Relaxed structures: Al2SiSe

In Al2SiSe, a fraction x of the Si atoms was replaced by Sn. Every composition used one cell of 8 atoms with 2 of these sites, and the atoms and the lattice relaxed.

Al2SiSe (I-42d), relaxed in r2SCAN+D3(BJ) (our DFT code):
{"group": "I-42d", "cell": {"a": 5.677, "c": 11.479}, "sites": [["Al", "8d", 0.2302, 0.75, 0.125], ["Se", "4b", 0, 0, 0.5], ["Si", "4a", 0, 0, 0]]}

Al4SnSiSe2 (I-4), relaxed in r2SCAN (our DFT code):
{"group": "I-4", "cell": {"a": 5.833, "c": 11.812}, "sites": [["Al", "8g", 0.2361, 0.2437, 0.8799], ["Se", "2b", 0, 0, 0.5], ["Se", "2d", 0, 0.5, 0.75], ["Si", "2a", 0, 0, 0], ["Sn", "2c", 0, 0.5, 0.25]]}

Al4SnSiSe2 (I-4), relaxed in LDA (VASP):
{"group": "I-4", "cell": {"a": 5.79, "c": 11.704}, "sites": [["Al", "8g", 0.2357, 0.246, 0.8802], ["Se", "2b", 0, 0, 0.5], ["Se", "2d", 0, 0.5, 0.75], ["Si", "2a", 0, 0, 0], ["Sn", "2c", 0, 0.5, 0.25]]}

Al4SnSiSe2 (I-4), relaxed in r2SCAN+D3(BJ) (our DFT code):
{"group": "I-4", "cell": {"a": 5.806, "c": 11.757}, "sites": [["Al", "8g", 0.2361, 0.2442, 0.88], ["Se", "2b", 0, 0, 0.5], ["Se", "2d", 0, 0.5, 0.75], ["Si", "2a", 0, 0, 0], ["Sn", "2c", 0, 0.5, 0.25]]}

Al2SnSe (I-42d), relaxed in LDA (VASP):
{"group": "I-42d", "cell": {"a": 5.925, "c": 11.968}, "sites": [["Al", "8d", 0.2384, 0.75, 0.625], ["Se", "4b", 0, 0, 0.5], ["Sn", "4a", 0, 0, 0]]}

Al2SnSe (I-42d), relaxed in r2SCAN+D3(BJ) (our DFT code):
{"group": "I-42d", "cell": {"a": 5.939, "c": 12.03}, "sites": [["Al", "8d", 0.2406, 0.75, 0.625], ["Se", "4b", 0, 0, 0.5], ["Sn", "4a", 0, 0, 0]]}
